Monoclinic Ca3Cu4Si2 from first principles

The starting structure is a calculated one from the Alexandria database (agm005672504).

How was it computed?
The geometry is from r2SCAN (our DFT code, 500 eV cutoff) under symmetry constraints. Single-point runs followed with the hybrid HSE06 (our DFT code). Values from PBEsol (our DFT code) and the machine-learned potential PET-OMat-S follow a separate relaxation.

Computing times, on virtual CPUs of a shared AMD EPYC server
Method | k-points | One run
r2SCAN (our DFT code) | 8×8×4 | 1.8 min on 1 CPU
r2SCAN (VASP) | 8×8×4 | not given
PBEsol (our DFT code) | 8×8×4 | 66 s on 1 CPU
r2SCAN (our DFT code, second run) | 8×8×4 | 57 s on 1 CPU
HSE06 (our DFT code) | 8×8×4 | 56 s on 8 CPUs
PET-OMat-S | n/a | under 1 s on 1 CPU
One run is the wall time to compute the 9-atom cell from scratch, at fixed geometry with those k-points, plus any analysis of its bands, orbitals and charges, which differs between methods.

HSE06 tends to make a metal's bands too wide and its moments too large, so a GGA is often nearer to measurement. The density of states is a broadened average over interpolated bands, and can be 20% or more from the value at the Fermi level itself.

Where are the atoms?
The crystal is monoclinic (C2/m). Its primitive cell in extended XYZ format, in Å:
9
Lattice="5.4202 -2.0263 0.0222 5.4202 2.0263 0.0222 -3.1629 0 7.9742" pbc="T T T"
Si 1.543 0 5.622
Si 6.135 0 2.397
Ca 0 0 0
Ca 3.122 0 2.449
Ca 4.556 0 5.57
Cu 0.393 0 3.52
Cu 7.285 0 4.498
Cu 0.052 0 7.477
Cu 7.625 0 0.542

What does the calculation predict?
Property | r2SCAN | HSE06 | PBEsol | PET-OMat-S
Formation energy (eV/atom) | −0.299 | n/a | −0.287 | −0.280
Volume per atom (Å³) | 19.49 | n/a | 18.96 | 19.58
Bulk modulus (GPa) | n/a | n/a | 59 | 53
Density of states at E_F (states/eV per atom) | 0.37 | 0.28 | 0.43 | n/a
Shear modulus (GPa) | n/a | n/a | 26 | 24
Debye temperature from elasticity (K) | n/a | n/a | 313 | 300
Highest phonon at Γ (cm⁻¹) | n/a | n/a | 330 | 311

It has no band gap in r2SCAN. It has none in HSE06 either.

What is known of its stability?
At 0 K, PBEsol finds no imaginary vibration at the zone centre.